Relaxed structures: PtCoO2

In PtCoO2, one Co atom in 7 was replaced by Ga or Bi. All runs used one cell of 28 atoms, in which the atoms and the lattice relaxed.

Ga substituting for Co in PtCoO2 (R-3m), 1 in 7, relaxed in PBE (VASP):
{"group": "R-3", "cell": {"a": 7.588, "c": 17.976}, "sites": [["Co", "18f", 0.0459, 0.8104, 0.6665], ["Ga", "3a", 0, 0, 0], ["O", "6c", 0, 0, 0.3879], ["O", "18f", 0.0472, 0.8096, 0.2793], ["O", "18f", 0.0485, 0.804, 0.0554], ["Pt", "3b", 0, 0, 0.5], ["Pt", "18f", 0.0475, 0.8062, 0.1676]]}

Bi substituting for Co in PtCoO2 (R-3m), 1 in 7, relaxed in PBE (VASP):
{"group": "R-3", "cell": {"a": 7.775, "c": 18.128}, "sites": [["Bi", "3a", 0, 0, 0], ["Co", "18f", 0.04, 0.8123, 0.6664], ["O", "6c", 0, 0, 0.388], ["O", "18f", 0.0452, 0.8086, 0.2796], ["O", "18f", 0.0539, 0.7776, 0.0587], ["Pt", "3b", 0, 0, 0.5], ["Pt", "18f", 0.0467, 0.7956, 0.1691]]}
